Relaxed structures: MgSiS3

In MgSiS3, every Si atom was replaced by Ti, Ge or Sn. Each began in the structure of MgSiS3, and the atoms and the lattice relaxed within its symmetry.

MgTiS3 (C2/c), relaxed in PBEsol (GPAW):
{"group": "C2/c", "cell": {"a": 12.063, "b": 11.126, "c": 6.47, "beta": 102.38}, "sites": [["Mg", "4e", 0, 0.0924, 0.75], ["Mg", "4e", 0, 0.2585, 0.25], ["S", "8f", 0.1144, 0.0868, 0.1321], ["S", "8f", 0.1273, 0.2517, 0.6213], ["S", "8f", 0.1282, 0.4173, 0.1076], ["Ti", "8f", 0.1932, 0.4133, 0.7992]]}

MgGeS3 (C2/c), relaxed in PBEsol (GPAW):
{"group": "C2/c", "cell": {"a": 12.013, "b": 11.133, "c": 6.339, "beta": 103.08}, "sites": [["Ge", "8f", 0.2008, 0.4097, 0.7838], ["Mg", "4e", 0, 0.104, 0.75], ["Mg", "4e", 0, 0.271, 0.25], ["S", "8f", 0.1092, 0.0853, 0.1432], ["S", "8f", 0.1314, 0.4252, 0.0883], ["S", "8f", 0.1319, 0.2463, 0.6124]]}

MgSnS3 (C2/c), relaxed in PBEsol (GPAW):
{"group": "C2/c", "cell": {"a": 12.321, "b": 11.323, "c": 6.599, "beta": 101.61}, "sites": [["Mg", "4e", 0, 0.0988, 0.75], ["Mg", "4e", 0, 0.2584, 0.25], ["S", "8f", 0.1055, 0.0836, 0.1276], ["S", "8f", 0.1241, 0.4156, 0.1024], ["S", "8f", 0.127, 0.2333, 0.5982], ["Sn", "8f", 0.1963, 0.4042, 0.7838]]}

MgTiS3 (C2/c), held on the lattice of MgSiS3, relaxed in r2SCAN (VASP):
{"group": "C2/c", "cell": {"a": 11.866, "b": 11.114, "c": 6.203, "beta": 103.16}, "sites": [["Mg", "4e", 0, 0.0917, 0.75], ["Mg", "4e", 0, 0.2562, 0.25], ["S", "8f", 0.1152, 0.0854, 0.1379], ["S", "8f", 0.1239, 0.4158, 0.116], ["S", "8f", 0.1303, 0.2455, 0.6263], ["Ti", "8f", 0.1911, 0.4112, 0.8013]]}

MgTiS3 (C2/c), held on the lattice of MgSiS3, relaxed in PBEsol (GPAW):
{"group": "C2/c", "cell": {"a": 11.832, "b": 11.062, "c": 6.193, "beta": 103.25}, "sites": [["Mg", "4e", 0, 0.0929, 0.75], ["Mg", "4e", 0, 0.2563, 0.25], ["S", "8f", 0.1157, 0.0848, 0.139], ["S", "8f", 0.1225, 0.4148, 0.1087], ["S", "8f", 0.1336, 0.2432, 0.6246], ["Ti", "8f", 0.1903, 0.4121, 0.7956]]}
